Relaxed structures: SrAgAs

In SrAgAs, every Sr atom was replaced by Ca, Ba or Eu. Each began in the structure of SrAgAs, and the atoms and the lattice relaxed within its symmetry.

SrAgAs (P63/mmc), relaxed in PBEsol (VASP):
{"group": "P6_3/mmc", "cell": {"a": 4.49, "c": 8.297}, "sites": [["Ag", "2d", "1/3", "2/3", 0.75], ["As", "2c", "1/3", "2/3", 0.25], ["Sr", "2a", 0, 0, 0]]}

SrAgAs (P63/mmc), relaxed in PBE+D3(BJ) (GPAW):
{"group": "P6_3/mmc", "cell": {"a": 4.52, "c": 8.211}, "sites": [["Ag", "2d", "1/3", "2/3", 0.75], ["As", "2c", "1/3", "2/3", 0.25], ["Sr", "2a", 0, 0, 0]]}

SrAgAs (P63/mmc), relaxed in PBE+D3 (SIESTA):
{"group": "P6_3/mmc", "cell": {"a": 4.554, "c": 8.277}, "sites": [["Ag", "2d", "1/3", "2/3", 0.75], ["As", "2c", "1/3", "2/3", 0.25], ["Sr", "2a", 0, 0, 0]]}

BaAgAs (P63/mmc), relaxed in PBE+D3(BJ) (GPAW):
{"group": "P6_3/mmc", "cell": {"a": 4.607, "c": 8.876}, "sites": [["Ag", "2d", "1/3", "2/3", 0.75], ["As", "2c", "1/3", "2/3", 0.25], ["Ba", "2a", 0, 0, 0]]}

BaAgAs (P63/mmc), relaxed in r2SCAN (GPAW):
{"group": "P6_3/mmc", "cell": {"a": 4.635, "c": 9.034}, "sites": [["Ag", "2d", "1/3", "2/3", 0.75], ["As", "2c", "1/3", "2/3", 0.25], ["Ba", "2a", 0, 0, 0]]}

BaAgAs (P63/mmc), relaxed in PBE+D3 (SIESTA):
{"group": "P6_3/mmc", "cell": {"a": 4.63, "c": 8.867}, "sites": [["Ag", "2d", "1/3", "2/3", 0.75], ["As", "2c", "1/3", "2/3", 0.25], ["Ba", "2a", 0, 0, 0]]}

EuAgAs (P63/mmc), spin-polarized, relaxed in PBEsol (VASP):
{"group": "P6_3/mmc", "cell": {"a": 4.466, "c": 7.73}, "sites": [["Ag", "2d", "1/3", "2/3", 0.75], ["As", "2c", "1/3", "2/3", 0.25], ["Eu", "2a", 0, 0, 0]]}

CaAgAs (P63/mmc), held on the lattice of SrAgAs, relaxed in PBEsol (VASP):
{"group": "P6_3/mmc", "cell": {"a": 4.49, "c": 8.293}, "sites": [["Ag", "2d", "1/3", "2/3", 0.75], ["As", "2c", "1/3", "2/3", 0.25], ["Ca", "2a", 0, 0, 0]]}
